Triclinic CdGaAlSSe3 from first principles

The starting structure is a calculated one from the Open Quantum Materials Database.

Our DFT code relaxed the cell in HSE06, with our DFT code's soft PAW datasets, plane waves to 420 eV, Gaussian smearing of 0.02 eV, and energies, forces and stresses corrected to twice the k-points along each axis by r2SCAN's change. A copy was also relaxed with r2SCAN (our DFT code) and the machine-learned potential SevenNet-0.

Computing times, on virtual CPUs of a shared AMD EPYC server
Method | k-points | One run
HSE06 (our DFT code) | 3×3×3 | 1.9 min on 1 CPU
r2SCAN (our DFT code) | 5×5×5 | 2.6 min on 1 CPU
r2SCAN+D3(BJ) (GPAW) | 5×5×5 | not given
TM (VASP) | 5×5×5 | not given
HSE12 (our DFT code) | 3×3×3 | 1.9 min on 1 CPU
SevenNet-0 | n/a | under 1 s on 1 CPU
One run is the wall time to compute the 7-atom cell from scratch, at fixed geometry with those k-points, plus any analysis of its bands, orbitals and charges, which differs between methods. Semilocal runs correct the energies, forces and stresses of HSE06 (our DFT code) and HSE12 (our DFT code) for a coarse k-mesh, and a single run's time leaves them out.

The formation energy's elemental references include the S8 molecule. The HSE06 k-mesh is coarse, which can put its gap about 0.05 eV off.

The crystal is triclinic (P1). Its primitive cell in extended XYZ format, in Å:
7
Lattice="-5.7524 -0.0014 0.0051 0.077 -5.7994 -0.0036 2.7718 2.9254 5.3489" pbc="T T T"
Al -0.12 -0.032 5.337
S -1.437 -1.283 3.983
Ga -2.897 -0.04 2.713
Se 1.233 1.32 3.886
Se -1.499 -4.25 1.459
Se -4.236 -1.616 1.466
Cd -2.981 2.915 5.349

At 0 K, HSE06 finds no imaginary vibration at the zone centre.

Band gap (eV): HSE06 gives 2.95, r2SCAN gives 2.52
Formation energy (eV/atom): HSE06 gives −0.880, r2SCAN gives −0.899, SevenNet-0 gives −0.755
Volume per atom (Å³): HSE06 gives 25.49, r2SCAN gives 25.30, SevenNet-0 gives 26.05
Bulk modulus (GPa): SevenNet-0 gives 30
Harmonic-mean electron mass (m_e): r2SCAN gives 0.210
Harmonic-mean hole mass (m_e): r2SCAN gives 0.59

In HSE06 the gap is direct. In GPAW, PBEsol gives a harmonic-mean hole mass of 0.40 m_e (while in our DFT code it gives 0.69 m_e).